Relaxed structures: TaFeIrAl

In TaFeIrAl, every Ir atom was replaced by Ni or Au. Each began in the structure of TaFeIrAl, and the atoms and the lattice relaxed within its symmetry.

TaFeIrAl (F-43m), spin-polarized, relaxed in PBEsol (our DFT code):
{"group": "F-43m", "cell": {"a": 6.064}, "sites": [["Al", "4b", 0, 0, 0.5], ["Fe", "4c", 0.25, 0.25, 0.25], ["Ir", "4d", 0.25, 0.25, 0.75], ["Ta", "4a", 0, 0, 0]]}

TaFeIrAl (F-43m), spin-polarized, relaxed in LDA (VASP):
{"group": "F-43m", "cell": {"a": 6.029}, "sites": [["Al", "4b", 0, 0, 0.5], ["Fe", "4c", 0.25, 0.25, 0.25], ["Ir", "4d", 0.25, 0.25, 0.75], ["Ta", "4a", 0, 0, 0]]}

TaFeIrAl (F-43m), spin-polarized, relaxed in mBEEF (VASP):
{"group": "F-43m", "cell": {"a": 6.05}, "sites": [["Al", "4b", 0, 0, 0.5], ["Fe", "4c", 0.25, 0.25, 0.25], ["Ir", "4d", 0.25, 0.25, 0.75], ["Ta", "4a", 0, 0, 0]]}

TaFeIrAl (F-43m), spin-polarized, relaxed in revTPSS (VASP):
{"group": "F-43m", "cell": {"a": 6.073}, "sites": [["Al", "4b", 0, 0, 0.5], ["Fe", "4c", 0.25, 0.25, 0.25], ["Ir", "4d", 0.25, 0.25, 0.75], ["Ta", "4a", 0, 0, 0]]}

TaFeIrAl (F-43m), spin-polarized, relaxed in HSE06 (our DFT code):
{"group": "F-43m", "cell": {"a": 6.099}, "sites": [["Al", "4b", 0, 0, 0.5], ["Fe", "4c", 0.25, 0.25, 0.25], ["Ir", "4d", 0.25, 0.25, 0.75], ["Ta", "4a", 0, 0, 0]]}

TaFeNiAl (F-43m), spin-polarized, relaxed in PBEsol (our DFT code):
{"group": "F-43m", "cell": {"a": 5.904}, "sites": [["Al", "4b", 0, 0, 0.5], ["Fe", "4c", 0.25, 0.25, 0.25], ["Ni", "4d", 0.25, 0.25, 0.75], ["Ta", "4a", 0, 0, 0]]}

TaFeNiAl (F-43m), spin-polarized, relaxed in mBEEF (VASP):
{"group": "F-43m", "cell": {"a": 5.912}, "sites": [["Al", "4b", 0, 0, 0.5], ["Fe", "4c", 0.25, 0.25, 0.25], ["Ni", "4d", 0.25, 0.25, 0.75], ["Ta", "4a", 0, 0, 0]]}

TaFeNiAl (F-43m), spin-polarized, relaxed in revTPSS (VASP):
{"group": "F-43m", "cell": {"a": 5.922}, "sites": [["Al", "4b", 0, 0, 0.5], ["Fe", "4c", 0.25, 0.25, 0.25], ["Ni", "4d", 0.25, 0.25, 0.75], ["Ta", "4a", 0, 0, 0]]}

TaFeNiAl (F-43m), spin-polarized, relaxed in HSE06 (our DFT code):
{"group": "F-43m", "cell": {"a": 5.956}, "sites": [["Al", "4b", 0, 0, 0.5], ["Fe", "4c", 0.25, 0.25, 0.25], ["Ni", "4d", 0.25, 0.25, 0.75], ["Ta", "4a", 0, 0, 0]]}

TaFeAuAl (F-43m), spin-polarized, not the ground state, unstable to distortion according to a learned potential, relaxed in PBEsol (our DFT code):
{"group": "F-43m", "cell": {"a": 6.221}, "sites": [["Al", "4b", 0, 0, 0.5], ["Au", "4d", 0.25, 0.25, 0.75], ["Fe", "4c", 0.25, 0.25, 0.25], ["Ta", "4a", 0, 0, 0]]}

TaFeAuAl (F-43m), spin-polarized, not the ground state, unstable to distortion according to a learned potential, relaxed in LDA (VASP):
{"group": "F-43m", "cell": {"a": 6.17}, "sites": [["Al", "4b", 0, 0, 0.5], ["Au", "4d", 0.25, 0.25, 0.75], ["Fe", "4c", 0.25, 0.25, 0.25], ["Ta", "4a", 0, 0, 0]]}

TaFeAuAl (F-43m), spin-polarized, not the ground state, unstable to distortion according to a learned potential, relaxed in mBEEF (VASP):
{"group": "F-43m", "cell": {"a": 6.216}, "sites": [["Al", "4b", 0, 0, 0.5], ["Au", "4d", 0.25, 0.25, 0.75], ["Fe", "4c", 0.25, 0.25, 0.25], ["Ta", "4a", 0, 0, 0]]}

TaFeAuAl (F-43m), spin-polarized, not the ground state, unstable to distortion according to a learned potential, relaxed in revTPSS (VASP):
{"group": "F-43m", "cell": {"a": 6.233}, "sites": [["Al", "4b", 0, 0, 0.5], ["Au", "4d", 0.25, 0.25, 0.75], ["Fe", "4c", 0.25, 0.25, 0.25], ["Ta", "4a", 0, 0, 0]]}

TaFeAuAl (F-43m), spin-polarized, not the ground state, unstable to distortion according to a learned potential, relaxed in HSE06 (our DFT code):
{"group": "F-43m", "cell": {"a": 6.306}, "sites": [["Al", "4b", 0, 0, 0.5], ["Au", "4d", 0.25, 0.25, 0.75], ["Fe", "4c", 0.25, 0.25, 0.25], ["Ta", "4a", 0, 0, 0]]}

TaFeNiAl (F-43m), held on the lattice of TaFeIrAl, spin-polarized, relaxed in r2SCAN (our DFT code):
{"group": "F-43m", "cell": {"a": 6.098}, "sites": [["Al", "4b", 0, 0, 0.5], ["Fe", "4c", 0.25, 0.25, 0.25], ["Ni", "4d", 0.25, 0.25, 0.75], ["Ta", "4a", 0, 0, 0]]}

TaFeNiAl (F-43m), held on the lattice of TaFeIrAl, spin-polarized, relaxed in PBEsol (our DFT code):
{"group": "F-43m", "cell": {"a": 6.064}, "sites": [["Al", "4b", 0, 0, 0.5], ["Fe", "4c", 0.25, 0.25, 0.25], ["Ni", "4d", 0.25, 0.25, 0.75], ["Ta", "4a", 0, 0, 0]]}

TaFeNiAl (F-43m), held on the lattice of TaFeIrAl, spin-polarized, relaxed in mBEEF (VASP):
{"group": "F-43m", "cell": {"a": 6.05}, "sites": [["Al", "4b", 0, 0, 0.5], ["Fe", "4c", 0.25, 0.25, 0.25], ["Ni", "4d", 0.25, 0.25, 0.75], ["Ta", "4a", 0, 0, 0]]}

TaFeNiAl (F-43m), held on the lattice of TaFeIrAl, spin-polarized, relaxed in revTPSS (VASP):
{"group": "F-43m", "cell": {"a": 6.073}, "sites": [["Al", "4b", 0, 0, 0.5], ["Fe", "4c", 0.25, 0.25, 0.25], ["Ni", "4d", 0.25, 0.25, 0.75], ["Ta", "4a", 0, 0, 0]]}

TaFeNiAl (F-43m), held on the lattice of TaFeIrAl, spin-polarized, relaxed in HSE06 (our DFT code):
{"group": "F-43m", "cell": {"a": 6.099}, "sites": [["Al", "4b", 0, 0, 0.5], ["Fe", "4c", 0.25, 0.25, 0.25], ["Ni", "4d", 0.25, 0.25, 0.75], ["Ta", "4a", 0, 0, 0]]}
